Relaxed structures: MgCo

In MgCo, one Co atom in 12 (site 1 of 2) was replaced by Mn or Cu. All runs used one cell of 24 atoms, in which the atoms and the lattice relaxed.

MgCo (Fd-3m), spin-polarized, relaxed in PBEsol:
{"group": "Fd-3m", "origin": 2, "cell": {"a": 11.204}, "sites": [["Co", "16c", 0, 0, 0], ["Co", "32e", 0.0483, 0.0483, 0.2017], ["Mg", "48f", 0.077, 0.375, 0.875]]}

MgCo (Fd-3m), spin-polarized, relaxed in HISS (doubtful):
{"group": "Fd-3m", "origin": 2, "cell": {"a": 11.863}, "sites": [["Co", "16c", 0, 0, 0], ["Co", "32e", 0.0424, 0.0424, 0.2076], ["Mg", "48f", 0.0739, 0.375, 0.875]]}

MgCo (Fd-3m), spin-polarized, relaxed in HSE06 (doubtful):
{"group": "Fd-3m", "origin": 2, "cell": {"a": 11.54}, "sites": [["Co", "16c", 0, 0, 0], ["Co", "32e", 0.0437, 0.0437, 0.2063], ["Mg", "48f", 0.0754, 0.375, 0.875]]}

Mn substituting for Co (site 1 of 2) in MgCo (Fd-3m), 1 in 12, spin-polarized, relaxed in PBEsol (doubtful):
{"group": "R-3m", "cell": {"a": 7.912, "c": 19.357}, "sites": [["Co", "6c", 0, 0, 0.3001], ["Co", "9e", 0, 0.5, 0], ["Co", "18h", 0.1003, 0.2007, 0.5997], ["Mg", "18h", 0.0614, 0.5307, 0.6098], ["Mg", "18h", 0.0655, 0.5328, 0.8598], ["Mn", "3b", 0, 0, 0.5]]}

Mn substituting for Co (site 1 of 2) in MgCo (Fd-3m), 1 in 12, spin-polarized, relaxed in r2SCAN (doubtful):
{"group": "R-3m", "cell": {"a": 8.029, "c": 20.042}, "sites": [["Co", "6c", 0, 0, 0.2032], ["Co", "9d", 0, 0.5, 0.5], ["Co", "18h", 0.1011, 0.2022, 0.1019], ["Mg", "18h", 0.0676, 0.5338, 0.1082], ["Mg", "18h", 0.0681, 0.534, 0.359], ["Mn", "3a", 0, 0, 0]]}

Mn substituting for Co (site 1 of 2) in MgCo (Fd-3m), 1 in 12, spin-polarized, relaxed in HISS (doubtful):
{"group": "R-3m", "cell": {"a": 8.308, "c": 20.954}, "sites": [["Co", "6c", 0, 0, 0.2053], ["Co", "9d", 0, 0.5, 0.5], ["Co", "18h", 0.1104, 0.2207, 0.1003], ["Mg", "18h", 0.0618, 0.5309, 0.1092], ["Mg", "18h", 0.0758, 0.5379, 0.3551], ["Mn", "3a", 0, 0, 0]]}

Cu substituting for Co (site 1 of 2) in MgCo (Fd-3m), 1 in 12, spin-polarized, relaxed in PBEsol:
{"group": "R-3m", "cell": {"a": 7.929, "c": 19.534}, "sites": [["Co", "6c", 0, 0, 0.2018], ["Co", "9d", 0, 0.5, 0.5], ["Co", "18h", 0.1024, 0.2049, 0.1014], ["Cu", "3a", 0, 0, 0], ["Mg", "18h", 0.064, 0.532, 0.3595], ["Mg", "18h", 0.0646, 0.5323, 0.1089]]}

Cu substituting for Co (site 1 of 2) in MgCo (Fd-3m), 1 in 12, spin-polarized, relaxed in r2SCAN (doubtful):
{"group": "R-3m", "cell": {"a": 7.953, "c": 20.385}, "sites": [["Co", "6c", 0, 0, 0.2054], ["Co", "9d", 0, 0.5, 0.5], ["Co", "18h", 0.1011, 0.2022, 0.101], ["Cu", "3a", 0, 0, 0], ["Mg", "18h", 0.0656, 0.5328, 0.358], ["Mg", "18h", 0.0666, 0.5333, 0.1079]]}

Cu substituting for Co (site 1 of 2) in MgCo (Fd-3m), 1 in 12, spin-polarized, relaxed in HISS (doubtful):
{"group": "R-3m", "cell": {"a": 8.165, "c": 21.269}, "sites": [["Co", "6c", 0, 0, 0.2063], ["Co", "9d", 0, 0.5, 0.5], ["Co", "18h", 0.1086, 0.2172, 0.0976], ["Cu", "3a", 0, 0, 0], ["Mg", "18h", 0.0671, 0.5336, 0.1068], ["Mg", "18h", 0.0688, 0.5344, 0.357]]}

Cu substituting for Co (site 1 of 2) in MgCo (Fd-3m), 1 in 12, spin-polarized, relaxed in HSE06 (doubtful):
{"group": "R-3m", "cell": {"a": 8.022, "c": 21.377}, "sites": [["Co", "6c", 0, 0, 0.2081], ["Co", "9d", 0, 0.5, 0.5], ["Co", "18h", 0.1027, 0.2055, 0.0998], ["Cu", "3a", 0, 0, 0], ["Mg", "18h", 0.0644, 0.5322, 0.3575], ["Mg", "18h", 0.0676, 0.5338, 0.107]]}
